Relaxed structures: HfGeO4

Biaxial strain was applied to HfGeO4 in the (001) plane. Positive strain is tensile. Indices refer to the conventional cell of the ordered crystal (Cmmm). The atoms and the rest of the lattice relaxed, so that the only stress is the imposed one.

HfGeO4 (Cmmm), relaxed in LDA (VASP):
{"group": "Cmmm", "cell": {"a": 6.454, "b": 6.576, "c": 3.023}, "sites": [["Ge", "2c", 0, 0.5, 0.5], ["Hf", "2a", 0, 0, 0], ["O", "4h", 0.2097, 0, 0.5], ["O", "4i", 0, 0.3151, 0]]}

HfGeO4 (Cmmm), relaxed in LAK (VASP):
{"group": "Cmmm", "cell": {"a": 6.505, "b": 6.648, "c": 3.062}, "sites": [["Ge", "2c", 0, 0.5, 0.5], ["Hf", "2a", 0, 0, 0], ["O", "4h", 0.2098, 0, 0.5], ["O", "4i", 0, 0.3161, 0]]}

HfGeO4 (Cmmm), -1% biaxial strain in the (001) plane, relaxed in LDA (VASP):
{"group": "Cmmm", "cell": {"a": 6.39, "b": 6.51, "c": 3.043}, "sites": [["Ge", "2c", 0, 0.5, 0.5], ["Hf", "2a", 0, 0, 0], ["O", "4h", 0.2096, 0, 0.5], ["O", "4i", 0, 0.3152, 0]]}

HfGeO4 (Cmmm), -1% biaxial strain in the (001) plane, relaxed in LAK (VASP):
{"group": "Cmmm", "cell": {"a": 6.44, "b": 6.582, "c": 3.082}, "sites": [["Ge", "2c", 0, 0.5, 0.5], ["Hf", "2a", 0, 0, 0], ["O", "4h", 0.2099, 0, 0.5], ["O", "4i", 0, 0.3159, 0]]}

HfGeO4 (Cmmm), +1% biaxial strain in the (001) plane, relaxed in LDA (VASP):
{"group": "Cmmm", "cell": {"a": 6.519, "b": 6.642, "c": 3.004}, "sites": [["Ge", "2c", 0, 0.5, 0.5], ["Hf", "2a", 0, 0, 0], ["O", "4h", 0.2095, 0, 0.5], ["O", "4i", 0, 0.3152, 0]]}

HfGeO4 (Cmmm), +1% biaxial strain in the (001) plane, relaxed in LAK (VASP):
{"group": "Cmmm", "cell": {"a": 6.57, "b": 6.714, "c": 3.045}, "sites": [["Ge", "2c", 0, 0.5, 0.5], ["Hf", "2a", 0, 0, 0], ["O", "4h", 0.2095, 0, 0.5], ["O", "4i", 0, 0.3164, 0]]}

HfGeO4 (Cmmm), +2% biaxial strain in the (001) plane, relaxed in LDA (VASP):
{"group": "Cmmm", "cell": {"a": 6.583, "b": 6.707, "c": 2.987}, "sites": [["Ge", "2c", 0, 0.5, 0.5], ["Hf", "2a", 0, 0, 0], ["O", "4h", 0.2092, 0, 0.5], ["O", "4i", 0, 0.3155, 0]]}

HfGeO4 (Cmmm), +2% biaxial strain in the (001) plane, relaxed in LAK (VASP):
{"group": "Cmmm", "cell": {"a": 6.635, "b": 6.781, "c": 3.029}, "sites": [["Ge", "2c", 0, 0.5, 0.5], ["Hf", "2a", 0, 0, 0], ["O", "4h", 0.209, 0, 0.5], ["O", "4i", 0, 0.317, 0]]}

HfGeO4 (Cmmm), +2% biaxial strain in the (001) plane, other dimensions held, relaxed in LDA (VASP):
{"group": "Cmmm", "cell": {"a": 6.583, "b": 6.707, "c": 3.023}, "sites": [["Ge", "2c", 0, 0.5, 0.5], ["Hf", "2a", 0, 0, 0], ["O", "4h", 0.2083, 0, 0.5], ["O", "4i", 0, 0.3157, 0]]}

HfGeO4 (Cmmm), +2% biaxial strain in the (001) plane, other dimensions held, relaxed in LAK (VASP):
{"group": "Cmmm", "cell": {"a": 6.635, "b": 6.781, "c": 3.062}, "sites": [["Ge", "2c", 0, 0.5, 0.5], ["Hf", "2a", 0, 0, 0], ["O", "4h", 0.2083, 0, 0.5], ["O", "4i", 0, 0.317, 0]]}
